Relaxed structures: Sc2Mn2Ga2C

Films of Sc2Mn2Ga2C with (100) faces were cut to different thicknesses. Each has the bulk's composition, and bare surfaces. Indices refer to the conventional cell of the ordered crystal (C2/m). The in-plane lattice was held at the bulk's, and all atoms relaxed.

The (100) surface of Sc2Mn2Ga2C (C2/m), 4.3 Å film, spin-polarized, relaxed in r2SCAN:
7
Lattice="7.0053 0 0 0 3.302 0 0 0 16.3762" pbc="T T F"
Mn 2.122 1.651 6.314
Ga 6.546 1.651 6.813
Sc 4.323 0 7.811
C 2.825 1.651 8.188
Sc 1.327 0 8.565
Ga 6.109 1.651 9.563
Mn 3.528 1.651 10.062

The (100) surface of Sc2Mn2Ga2C (C2/m), 4.3 Å film, spin-polarized, relaxed in PBEsol:
7
Lattice="6.9391 0 0 0 3.2801 0 0 0 16.3762" pbc="T T F"
Mn 2.07 1.64 6.429
Ga 6.536 1.64 6.84
Sc 4.274 0 7.743
C 2.798 1.64 8.188
Sc 1.323 0 8.633
Ga 6 1.64 9.537
Mn 3.527 1.64 9.947

The (100) surface of Sc2Mn2Ga2C (C2/m), 8.7 Å film, spin-polarized, relaxed in r2SCAN:
14
Lattice="7.0053 0 0 0 3.302 0 0 0 20.7127" pbc="T T F"
Mn 1.974 1.651 6.295
Ga 6.447 1.651 6.726
Sc 4.239 0 7.676
C 2.732 1.651 8.118
Sc 1.262 0 8.69
Ga 5.991 1.651 9.336
Mn 3.479 1.651 9.869
Mn 4.996 0 10.844
Ga 2.484 0 11.376
Sc 0.208 1.651 12.022
C 5.743 0 12.595
Sc 4.236 1.651 13.037
Ga 2.028 0 13.987
Mn 6.501 0 14.417

The (100) surface of Sc2Mn2Ga2C (C2/m), 8.7 Å film, spin-polarized, relaxed in PBEsol (doubtful):
14
Lattice="6.9391 0 0 0 3.2801 0 0 0 20.7127" pbc="T T F"
Mn 2.014 1.64 6.529
Ga 6.505 1.64 6.756
Sc 4.226 0 7.681
C 2.753 1.64 8.209
Sc 1.267 0 8.798
Ga 5.929 1.64 9.314
Mn 3.483 1.64 9.895
Mn 4.912 0 10.818
Ga 2.466 0 11.399
Sc 0.188 1.64 11.915
C 5.642 0 12.504
Sc 4.169 1.64 13.032
Ga 1.89 0 13.957
Mn 6.381 0 14.184

The (100) surface of Sc2Mn2Ga2C (C2/m), 13.0 Å film, spin-polarized, relaxed in r2SCAN (doubtful):
21
Lattice="7.0053 0 0 0 3.302 0 0 0 25.0493" pbc="T T F"
Mn 1.959 1.651 6.084
Ga 6.419 1.651 6.548
Sc 4.195 0 7.467
C 2.689 1.651 7.926
Sc 1.237 0 8.507
Ga 6.006 1.651 9.162
Mn 3.425 1.651 9.732
Mn 4.965 0 10.734
Ga 2.408 0 11.298
Sc 0.135 1.651 11.946
C 5.65 0 12.525
Sc 4.16 1.651 13.103
Ga 1.886 0 13.751
Mn 6.336 0 14.315
Mn 0.87 1.651 15.317
Ga 5.294 1.651 15.888
Sc 3.057 0 16.543
C 1.606 1.651 17.123
Sc 0.1 0 17.583
Ga 4.881 1.651 18.501
Mn 2.335 1.651 18.966

The (100) surface of Sc2Mn2Ga2C (C2/m), 13.0 Å film, spin-polarized, relaxed in PBEsol (doubtful):
21
Lattice="6.9391 0 0 0 3.2801 0 0 0 25.0493" pbc="T T F"
Mn 2.027 1.64 6.516
Ga 6.51 1.64 6.748
Sc 4.238 0 7.671
C 2.766 1.64 8.197
Sc 1.265 0 8.764
Ga 5.945 1.64 9.325
Mn 3.504 1.64 9.887
Mn 4.914 0 10.831
Ga 2.444 0 11.331
Sc 0.145 1.64 11.954
C 5.597 0 12.525
Sc 4.109 1.64 13.096
Ga 1.81 0 13.718
Mn 6.279 0 14.218
Mn 0.75 1.64 15.162
Ga 5.248 1.64 15.724
Sc 2.99 0 16.285
C 1.488 1.64 16.852
Sc 0.016 0 17.379
Ga 4.683 1.64 18.301
Mn 2.227 1.64 18.533
